Relaxed structures: Rb4SnO4

In Rb4SnO4, every Rb atom was replaced by Na, K or Cs. Each began in the structure of Rb4SnO4, and the atoms and the lattice relaxed within its symmetry.

Rb4SnO4 (P-1), relaxed in PBE (VASP):
{"group": "P-1", "cell": {"a": 6.913, "b": 6.92, "c": 10.275, "alpha": 71.72, "beta": 79.69, "gamma": 66.52}, "sites": [["O", "2i", 0.0388, 0.2969, 0.3746], ["O", "2i", 0.1276, 0.1604, 0.0942], ["O", "2i", 0.4508, 0.8525, 0.3498], ["O", "2i", 0.4549, 0.3369, 0.1894], ["Rb", "2i", 0.2223, 0.9601, 0.6178], ["Rb", "2i", 0.2434, 0.7646, 0.0259], ["Rb", "2i", 0.2532, 0.4053, 0.8365], ["Rb", "2i", 0.2727, 0.512, 0.4391], ["Sn", "2i", 0.2726, 0.1557, 0.2474]]}

Na4SnO4 (P-1), relaxed in PBE (VASP):
{"group": "P-1", "cell": {"a": 5.95, "b": 5.963, "c": 8.97, "alpha": 82.44, "beta": 71.09, "gamma": 68.59}, "sites": [["Na", "2i", 0.0644, 0.7504, 0.4051], ["Na", "2i", 0.2446, 0.7567, 0.9931], ["Na", "2i", 0.3861, 0.2808, 0.8051], ["Na", "2i", 0.4814, 0.7363, 0.5645], ["O", "2i", 0.1489, 0.16, 0.0427], ["O", "2i", 0.1789, 0.5228, 0.6289], ["O", "2i", 0.2996, 0.0146, 0.3784], ["O", "2i", 0.3738, 0.4829, 0.1951], ["Sn", "2i", 0.1595, 0.2779, 0.2346]]}

K4SnO4 (P-1), relaxed in PBE (VASP):
{"group": "P-1", "cell": {"a": 6.591, "b": 6.606, "c": 9.941, "alpha": 80.35, "beta": 71.52, "gamma": 67.4}, "sites": [["K", "2i", 0.0443, 0.7696, 0.3901], ["K", "2i", 0.2394, 0.7584, 0.9815], ["K", "2i", 0.3984, 0.2661, 0.8277], ["K", "2i", 0.4831, 0.7316, 0.5623], ["O", "2i", 0.1519, 0.1443, 0.082], ["O", "2i", 0.1562, 0.5373, 0.6426], ["O", "2i", 0.2981, 0.0309, 0.3743], ["O", "2i", 0.3503, 0.4652, 0.1939], ["Sn", "2i", 0.1563, 0.2774, 0.2456]]}

Cs4SnO4 (P-1), held on the lattice of Rb4SnO4, relaxed in PBE (VASP):
{"group": "P-1", "cell": {"a": 6.913, "b": 6.92, "c": 10.275, "alpha": 71.72, "beta": 79.69, "gamma": 66.52}, "sites": [["Cs", "2i", 0.1952, 0.9794, 0.6308], ["Cs", "2i", 0.2213, 0.7492, 0.042], ["Cs", "2i", 0.2739, 0.381, 0.8365], ["Cs", "2i", 0.2782, 0.5064, 0.4419], ["O", "2i", 0.0375, 0.3211, 0.3598], ["O", "2i", 0.1382, 0.1525, 0.0967], ["O", "2i", 0.4339, 0.8622, 0.3625], ["O", "2i", 0.4752, 0.318, 0.1833], ["Sn", "2i", 0.2766, 0.1584, 0.2467]]}
